Relaxed structures: Hf2TaNbC4

Biaxial strain was applied to Hf2TaNbC4 in the (001) plane. Positive strain is tensile. Indices refer to the conventional cell of the ordered crystal (C2/m). The atoms and the rest of the lattice relaxed, so that the only stress is the imposed one.

Hf2TaNbC4 (C2/m), -0.5% biaxial strain in the (001) plane, relaxed in PBE (VASP):
{"group": "C2/m", "cell": {"a": 10.658, "b": 3.201, "c": 5.59, "beta": 100.01}, "sites": [["C", "4i", 0.1206, 0.5, 0.3751], ["C", "4i", 0.1212, 0, 0.8724], ["Hf", "4i", 0.2498, 0, 0.2494], ["Nb", "2b", 0, 0.5, 0], ["Ta", "2c", 0, 0, 0.5]]}

Hf2TaNbC4 (C2/m), -1% biaxial strain in the (001) plane, relaxed in PBE (VASP):
{"group": "C2/m", "cell": {"a": 10.604, "b": 3.185, "c": 5.605, "beta": 100.02}, "sites": [["C", "4i", 0.1206, 0.5, 0.3751], ["C", "4i", 0.1212, 0, 0.8725], ["Hf", "4i", 0.2497, 0, 0.2494], ["Nb", "2b", 0, 0.5, 0], ["Ta", "2c", 0, 0, 0.5]]}

Hf2TaNbC4 (C2/m), -1.5% biaxial strain in the (001) plane, relaxed in PBE (VASP):
{"group": "C2/m", "cell": {"a": 10.551, "b": 3.169, "c": 5.619, "beta": 100.04}, "sites": [["C", "4i", 0.1207, 0.5, 0.3752], ["C", "4i", 0.1212, 0, 0.8725], ["Hf", "4i", 0.2497, 0, 0.2494], ["Nb", "2b", 0, 0.5, 0], ["Ta", "2c", 0, 0, 0.5]]}

Hf2TaNbC4 (C2/m), -1.5% biaxial strain in the (001) plane, other dimensions held, relaxed in PBE (VASP):
{"group": "C2/m", "cell": {"a": 10.551, "b": 3.169, "c": 5.574, "beta": 99.86}, "sites": [["C", "4i", 0.1207, 0.5, 0.375], ["C", "4i", 0.1213, 0, 0.8725], ["Hf", "4i", 0.2497, 0, 0.2494], ["Nb", "2b", 0, 0.5, 0], ["Ta", "2c", 0, 0, 0.5]]}
